Relaxed structures: Ca3BN3

In Ca3BN3, one N atom in 12 (5-fold site) was replaced by C or O. All runs used one cell of 28 atoms, in which the atoms and the lattice relaxed.

C substituting for N (5-fold site) in Ca3BN3 (P4/mmm), 1 in 12, spin-polarized, relaxed in PBE (VASP):
{"group": "I4mm", "cell": {"a": 7.119, "c": 16.43}, "sites": [["B", "2a", 0, 0, 0.2383], ["B", "2a", 0, 0, 0.7492], ["B", "4b", 0, 0.5, 0.2539], ["C", "2a", 0, 0, 0.3253], ["Ca", "2a", 0, 0, 0.0024], ["Ca", "2a", 0, 0, 0.5004], ["Ca", "4b", 0, 0.5, 0.4995], ["Ca", "8c", 0.2471, 0.2471, 0.1419], ["Ca", "8c", 0.2481, 0.2481, 0.3595], ["N", "2a", 0, 0, 0.1537], ["N", "2a", 0, 0, 0.6667], ["N", "2a", 0, 0, 0.8316], ["N", "4b", 0, 0.5, 0.1713], ["N", "4b", 0, 0.5, 0.3364], ["N", "8c", 0.2493, 0.2493, 0.5012]]}

O substituting for N (5-fold site) in Ca3BN3 (P4/mmm), 1 in 12, relaxed in PBE (VASP):
{"group": "I4mm", "cell": {"a": 7.179, "c": 16.328}, "sites": [["B", "2a", 0, 0, 0.2479], ["B", "2a", 0, 0, 0.7499], ["B", "4b", 0, 0.5, 0.2497], ["Ca", "2a", 0, 0, 0.0014], ["Ca", "2a", 0, 0, 0.5038], ["Ca", "4b", 0, 0.5, 0.0003], ["Ca", "8c", 0.2443, 0.2443, 0.8614], ["Ca", "8c", 0.248, 0.248, 0.6394], ["N", "2a", 0, 0, 0.1669], ["N", "2a", 0, 0, 0.6669], ["N", "2a", 0, 0, 0.8333], ["N", "4b", 0, 0.5, 0.1664], ["N", "4b", 0, 0.5, 0.3332], ["N", "8c", 0.2493, 0.2493, 0.4996], ["O", "2a", 0, 0, 0.3296]]}
